Relaxed structures: Ag3In3SnSb

Biaxial strain was applied to Ag3In3SnSb in the (010) plane. Positive strain is tensile. Indices refer to the conventional cell of the ordered crystal (Pm). The atoms and the rest of the lattice relaxed, so that the only stress is the imposed one.

Ag3In3SnSb (Pm), relaxed in PBE (VASP):
{"group": "Pm", "cell": {"a": 5.806, "b": 4.488, "c": 7.618, "beta": 92.84}, "sites": [["Ag", "1a", 0.4649, 0, 0.6823], ["Ag", "1b", 0.7642, 0.5, 0.8155], ["Ag", "1b", 0.9741, 0.5, 0.1827], ["In", "1a", 0.2516, 0, 0.2931], ["In", "1a", 0.6901, 0, 0.0658], ["In", "1b", 0.2697, 0.5, 0.8974], ["Sb", "1a", 0.9709, 0, 0.6327], ["Sn", "1b", 0.6146, 0.5, 0.4305]]}

Ag3In3SnSb (Pm), relaxed in LDA (CP2K):
{"group": "Pm", "cell": {"a": 5.605, "b": 4.422, "c": 7.287, "beta": 90.79}, "sites": [["Ag", "1a", 0.478, 0, 0.6913], ["Ag", "1b", 0.7679, 0.5, 0.8159], ["Ag", "1b", 0.9681, 0.5, 0.1894], ["In", "1a", 0.2487, 0, 0.2794], ["In", "1a", 0.6995, 0, 0.0682], ["In", "1b", 0.2705, 0.5, 0.8957], ["Sb", "1a", 0.9836, 0, 0.6304], ["Sn", "1b", 0.5837, 0.5, 0.4296]]}

Ag3In3SnSb (Pm), -2.4% biaxial strain in the (010) plane, relaxed in r2SCAN (VASP):
{"group": "Pm", "cell": {"a": 5.53, "b": 4.698, "c": 7.261, "beta": 90.73}, "sites": [["Ag", "1a", 0.4939, 0, 0.6956], ["Ag", "1b", 0.77, 0.5, 0.8024], ["Ag", "1b", 0.9686, 0.5, 0.1911], ["In", "1a", 0.234, 0, 0.2822], ["In", "1a", 0.7089, 0, 0.0764], ["In", "1b", 0.2758, 0.5, 0.8921], ["Sb", "1a", 0.996, 0, 0.6436], ["Sn", "1b", 0.5529, 0.5, 0.4167]]}

Ag3In3SnSb (Pm), -2.4% biaxial strain in the (010) plane, relaxed in PBE (VASP):
{"group": "Pm", "cell": {"a": 5.669, "b": 4.648, "c": 7.434, "beta": 92.86}, "sites": [["Ag", "1a", 0.474, 0, 0.6896], ["Ag", "1b", 0.7664, 0.5, 0.8098], ["Ag", "1b", 0.9736, 0.5, 0.1922], ["In", "1a", 0.2474, 0, 0.2839], ["In", "1a", 0.7064, 0, 0.0694], ["In", "1b", 0.2725, 0.5, 0.8974], ["Sb", "1a", 0.9764, 0, 0.6333], ["Sn", "1b", 0.5832, 0.5, 0.4244]]}

Ag3In3SnSb (Pm), -2.4% biaxial strain in the (010) plane, relaxed in LDA (CP2K):
{"group": "Pm", "cell": {"a": 5.471, "b": 4.563, "c": 7.112, "beta": 90.81}, "sites": [["Ag", "1a", 0.4831, 0, 0.6965], ["Ag", "1b", 0.77, 0.5, 0.8115], ["Ag", "1b", 0.9687, 0.5, 0.1977], ["In", "1a", 0.2458, 0, 0.271], ["In", "1a", 0.7132, 0, 0.0712], ["In", "1b", 0.2739, 0.5, 0.8954], ["Sb", "1a", 0.9862, 0, 0.6306], ["Sn", "1b", 0.5592, 0.5, 0.4262]]}

Ag3In3SnSb (Pm), -1.2% biaxial strain in the (010) plane, relaxed in r2SCAN (VASP):
{"group": "Pm", "cell": {"a": 5.598, "b": 4.629, "c": 7.35, "beta": 90.73}, "sites": [["Ag", "1a", 0.4917, 0, 0.6918], ["Ag", "1b", 0.7678, 0.5, 0.806], ["Ag", "1b", 0.9686, 0.5, 0.1881], ["In", "1a", 0.2361, 0, 0.286], ["In", "1a", 0.7045, 0, 0.0743], ["In", "1b", 0.2729, 0.5, 0.8921], ["Sb", "1a", 0.9949, 0, 0.6432], ["Sn", "1b", 0.5635, 0.5, 0.4185]]}

Ag3In3SnSb (Pm), -1.2% biaxial strain in the (010) plane, relaxed in PBE (VASP):
{"group": "Pm", "cell": {"a": 5.739, "b": 4.572, "c": 7.525, "beta": 92.86}, "sites": [["Ag", "1a", 0.4694, 0, 0.6871], ["Ag", "1b", 0.7656, 0.5, 0.8122], ["Ag", "1b", 0.9739, 0.5, 0.1878], ["In", "1a", 0.2495, 0, 0.2881], ["In", "1a", 0.6997, 0, 0.0678], ["In", "1b", 0.2712, 0.5, 0.8978], ["Sb", "1a", 0.9732, 0, 0.6326], ["Sn", "1b", 0.5975, 0.5, 0.4266]]}

Ag3In3SnSb (Pm), -1.2% biaxial strain in the (010) plane, relaxed in LDA (CP2K):
{"group": "Pm", "cell": {"a": 5.538, "b": 4.492, "c": 7.199, "beta": 90.81}, "sites": [["Ag", "1a", 0.4809, 0, 0.694], ["Ag", "1b", 0.7691, 0.5, 0.8139], ["Ag", "1b", 0.9679, 0.5, 0.1938], ["In", "1a", 0.2473, 0, 0.2747], ["In", "1a", 0.7064, 0, 0.0694], ["In", "1b", 0.2722, 0.5, 0.8958], ["Sb", "1a", 0.9852, 0, 0.6301], ["Sn", "1b", 0.5711, 0.5, 0.4284]]}

Ag3In3SnSb (Pm), +1.2% biaxial strain in the (010) plane, relaxed in r2SCAN (VASP):
{"group": "Pm", "cell": {"a": 5.734, "b": 4.458, "c": 7.529, "beta": 90.73}, "sites": [["Ag", "1a", 0.4799, 0, 0.6848], ["Ag", "1b", 0.7631, 0.5, 0.8152], ["Ag", "1b", 0.9707, 0.5, 0.1817], ["In", "1a", 0.2447, 0, 0.2927], ["In", "1a", 0.6924, 0, 0.0695], ["In", "1b", 0.2663, 0.5, 0.8917], ["Sb", "1a", 0.9859, 0, 0.6381], ["Sn", "1b", 0.597, 0.5, 0.4264]]}

Ag3In3SnSb (Pm), +1.2% biaxial strain in the (010) plane, relaxed in PBE (VASP):
{"group": "Pm", "cell": {"a": 5.878, "b": 4.415, "c": 7.708, "beta": 92.86}, "sites": [["Ag", "1a", 0.4621, 0, 0.6785], ["Ag", "1b", 0.7617, 0.5, 0.818], ["Ag", "1b", 0.9743, 0.5, 0.178], ["In", "1a", 0.2537, 0, 0.2974], ["In", "1a", 0.6805, 0, 0.0651], ["In", "1b", 0.2671, 0.5, 0.8965], ["Sb", "1a", 0.9702, 0, 0.6337], ["Sn", "1b", 0.6304, 0.5, 0.4328]]}

Ag3In3SnSb (Pm), +1.2% biaxial strain in the (010) plane, relaxed in LDA (CP2K):
{"group": "Pm", "cell": {"a": 5.672, "b": 4.348, "c": 7.374, "beta": 90.81}, "sites": [["Ag", "1a", 0.4746, 0, 0.6879], ["Ag", "1b", 0.7666, 0.5, 0.8182], ["Ag", "1b", 0.9685, 0.5, 0.1854], ["In", "1a", 0.2511, 0, 0.2843], ["In", "1a", 0.6915, 0, 0.0667], ["In", "1b", 0.2684, 0.5, 0.8952], ["Sb", "1a", 0.9821, 0, 0.6305], ["Sn", "1b", 0.5973, 0.5, 0.4318]]}

Ag3In3SnSb (Pm), +2.4% biaxial strain in the (010) plane, relaxed in r2SCAN (VASP):
{"group": "Pm", "cell": {"a": 5.802, "b": 4.373, "c": 7.618, "beta": 90.73}, "sites": [["Ag", "1a", 0.4726, 0, 0.6811], ["Ag", "1b", 0.7611, 0.5, 0.8198], ["Ag", "1b", 0.9716, 0.5, 0.1778], ["In", "1a", 0.2499, 0, 0.2956], ["In", "1a", 0.6833, 0, 0.0678], ["In", "1b", 0.2633, 0.5, 0.8909], ["Sb", "1a", 0.9808, 0, 0.6345], ["Sn", "1b", 0.6175, 0.5, 0.4324]]}

Ag3In3SnSb (Pm), +2.4% biaxial strain in the (010) plane, relaxed in PBE (VASP):
{"group": "Pm", "cell": {"a": 5.948, "b": 4.346, "c": 7.799, "beta": 92.86}, "sites": [["Ag", "1a", 0.4599, 0, 0.6748], ["Ag", "1b", 0.7586, 0.5, 0.8206], ["Ag", "1b", 0.9748, 0.5, 0.1735], ["In", "1a", 0.2553, 0, 0.3006], ["In", "1a", 0.671, 0, 0.0657], ["In", "1b", 0.2638, 0.5, 0.8953], ["Sb", "1a", 0.9703, 0, 0.635], ["Sn", "1b", 0.6464, 0.5, 0.4345]]}

Ag3In3SnSb (Pm), +2.4% biaxial strain in the (010) plane, relaxed in LDA (CP2K):
{"group": "Pm", "cell": {"a": 5.74, "b": 4.277, "c": 7.461, "beta": 90.81}, "sites": [["Ag", "1a", 0.4716, 0, 0.6851], ["Ag", "1b", 0.7649, 0.5, 0.8201], ["Ag", "1b", 0.9688, 0.5, 0.1817], ["In", "1a", 0.2534, 0, 0.2884], ["In", "1a", 0.6838, 0, 0.0659], ["In", "1b", 0.2658, 0.5, 0.8945], ["Sb", "1a", 0.981, 0, 0.6305], ["Sn", "1b", 0.6106, 0.5, 0.4338]]}

Ag3In3SnSb (Pm), +2.4% biaxial strain in the (010) plane, other dimensions held, relaxed in r2SCAN (VASP):
{"group": "Pm", "cell": {"a": 5.802, "b": 4.544, "c": 7.618, "beta": 90.73}, "sites": [["Ag", "1a", 0.4836, 0, 0.6843], ["Ag", "1b", 0.7605, 0.5, 0.8126], ["Ag", "1b", 0.971, 0.5, 0.1788], ["In", "1a", 0.2399, 0, 0.2969], ["In", "1a", 0.6951, 0, 0.0701], ["In", "1b", 0.2648, 0.5, 0.8886], ["Sb", "1a", 0.9879, 0, 0.6434], ["Sn", "1b", 0.5972, 0.5, 0.4253]]}

Ag3In3SnSb (Pm), +2.4% biaxial strain in the (010) plane, other dimensions held, relaxed in PBE (VASP):
{"group": "Pm", "cell": {"a": 5.948, "b": 4.488, "c": 7.799, "beta": 92.86}, "sites": [["Ag", "1a", 0.4613, 0, 0.6766], ["Ag", "1b", 0.7596, 0.5, 0.8171], ["Ag", "1b", 0.9743, 0.5, 0.1743], ["In", "1a", 0.2494, 0, 0.3003], ["In", "1a", 0.6814, 0, 0.064], ["In", "1b", 0.2676, 0.5, 0.8951], ["Sb", "1a", 0.9681, 0, 0.6382], ["Sn", "1b", 0.6382, 0.5, 0.4344]]}

Ag3In3SnSb (Pm), +2.4% biaxial strain in the (010) plane, other dimensions held, relaxed in LDA (CP2K):
{"group": "Pm", "cell": {"a": 5.74, "b": 4.422, "c": 7.461, "beta": 90.81}, "sites": [["Ag", "1a", 0.4762, 0, 0.6867], ["Ag", "1b", 0.7643, 0.5, 0.8172], ["Ag", "1b", 0.9684, 0.5, 0.1808], ["In", "1a", 0.2463, 0, 0.2881], ["In", "1a", 0.6914, 0, 0.0662], ["In", "1b", 0.2683, 0.5, 0.8926], ["Sb", "1a", 0.9823, 0, 0.6358], ["Sn", "1b", 0.6029, 0.5, 0.4326]]}
